Crystal record: LiAl2Pt3Pd6 (C2/m)

This crystal was modelled from MgPtPd2 (P4/mmm) by replacing Mg by Li, then replacing 66.7% of the Li by Al in an ordered pattern.

How was it computed?
Our DFT code relaxed the cell in r2SCAN, with our DFT code's soft PAW datasets, plane waves to 500 eV, Gaussian smearing of 0.1 eV. A copy was also relaxed with the hybrid HSE06 (our DFT code) and PBEsol (our DFT code).

Computing times, on virtual CPUs of a shared AMD EPYC server
Method | k-points | One run
r2SCAN (our DFT code) | 7×7×5 | 2.5 min on 1 CPU
r2SCAN (VASP) | 7×7×5 | not given
PBEsol (our DFT code) | 7×7×5 | 2 min on 1 CPU
r2SCAN+SOC (our DFT code) | 7×7×5 | 2 min on 4 CPUs
HSE06 (our DFT code) | 7×7×5 | 2 min on 8 CPUs
One run is the wall time to compute the 12-atom cell from scratch, at fixed geometry with those k-points, plus any analysis of its bands, orbitals and charges, which differs between methods.

HSE06 tends to make a metal's bands too wide and its moments too large, so a GGA is often nearer to measurement. The density of states is a broadened average over interpolated bands, and can be 20% or more from the value at the Fermi level itself.

Where are the atoms?
The crystal is monoclinic (C2/m). Its primitive cell in fractional coordinates:
a, b, c = 5.481, 5.481, 6.713 Å; α, β, γ = 89.52°, 89.52°, 59.6°
Al 0.9988 0.9988 0.993
Al 0.3345 0.3345 0.3403
Li 0.6667 0.6667 0.6667
Pd 0.9973 0.4953 0
Pd 0.336 0.838 0.3334
Pd 0.6667 0.1667 0.6667
Pd 0.4953 0.9973 0
Pd 0.838 0.336 0.3334
Pd 0.1667 0.6667 0.6667
Pt 0.1667 0.1667 0.6667
Pt 0.4936 0.4936 0.0094
Pt 0.8398 0.8398 0.324

What is known of its stability?
At 0 K, PBEsol finds no imaginary vibration at the zone centre.

What does the calculation predict?
Property | r2SCAN | HSE06 | PBEsol
Formation energy (eV/atom) | −0.544 | −0.638 | −0.534
Volume per atom (Å³) | 14.49 | 14.47 | 14.23
Bulk modulus (GPa) | 183 | n/a | 193
Density of states within 0.4 eV of E_F (states/eV per atom) | 0.74 | 0.59 | 0.76
Shear modulus (GPa) | 59 | n/a | 68
Debye temperature from elasticity (K) | 300 | n/a | 323

It has no band gap in r2SCAN, and the states at the Fermi level are mainly Pd d and Pt d. It has none in HSE06 either.